Relaxed structures: W3MoSe4Te4

Biaxial strain was applied to W3MoSe4Te4 in the (010) plane. Positive strain is tensile. Indices refer to the conventional cell of the ordered crystal (Pmm2). The atoms and the rest of the lattice relaxed, so that the only stress is the imposed one.

W3MoSe4Te4 (Pmm2), -1.5% biaxial strain in the (010) plane, relaxed in PBE+D3(BJ) (VASP):
{"group": "Pmm2", "cell": {"a": 3.343, "b": 13.5, "c": 5.776}, "sites": [["Mo", "1a", 0, 0, 0.3107], ["Se", "2g", 0, 0.3744, 0.3433], ["Se", "2h", 0.5, 0.1253, 0.1572], ["Te", "2g", 0, 0.1373, 0.6511], ["Te", "2h", 0.5, 0.3621, 0.8479], ["W", "1b", 0, 0.5, 0.6688], ["W", "1c", 0.5, 0, 0.8325], ["W", "1d", 0.5, 0.5, 0.189]]}

W3MoSe4Te4 (Pmm2), +1.5% biaxial strain in the (010) plane, relaxed in PBE+D3(BJ) (VASP):
{"group": "Pmm2", "cell": {"a": 3.445, "b": 13.302, "c": 5.952}, "sites": [["Mo", "1a", 0, 0, 0.3092], ["Se", "2g", 0, 0.3747, 0.3419], ["Se", "2h", 0.5, 0.1249, 0.1582], ["Te", "2g", 0, 0.1356, 0.6524], ["Te", "2h", 0.5, 0.364, 0.8471], ["W", "1b", 0, 0.5, 0.6646], ["W", "1c", 0.5, 0, 0.8363], ["W", "1d", 0.5, 0.5, 0.1909]]}

W3MoSe4Te4 (Pmm2), +3% biaxial strain in the (010) plane, relaxed in PBE+D3(BJ) (VASP):
{"group": "Pmm2", "cell": {"a": 3.496, "b": 13.213, "c": 6.04}, "sites": [["Mo", "1a", 0, 0, 0.3084], ["Se", "2g", 0, 0.375, 0.3414], ["Se", "2h", 0.5, 0.1247, 0.1584], ["Te", "2g", 0, 0.1348, 0.653], ["Te", "2h", 0.5, 0.3649, 0.8467], ["W", "1b", 0, 0.5, 0.6629], ["W", "1c", 0.5, 0, 0.8379], ["W", "1d", 0.5, 0.5, 0.1918]]}

W3MoSe4Te4 (Pmm2), +3% biaxial strain in the (010) plane, other dimensions held, relaxed in PBE+D3(BJ) (VASP):
{"group": "Pmm2", "cell": {"a": 3.496, "b": 13.398, "c": 6.04}, "sites": [["Mo", "1a", 0, 0, 0.3081], ["Se", "2g", 0, 0.3767, 0.3422], ["Se", "2h", 0.5, 0.123, 0.1576], ["Te", "2g", 0, 0.1333, 0.6525], ["Te", "2h", 0.5, 0.3663, 0.8472], ["W", "1b", 0, 0.5, 0.664], ["W", "1c", 0.5, 0, 0.8368], ["W", "1d", 0.5, 0.5, 0.192]]}
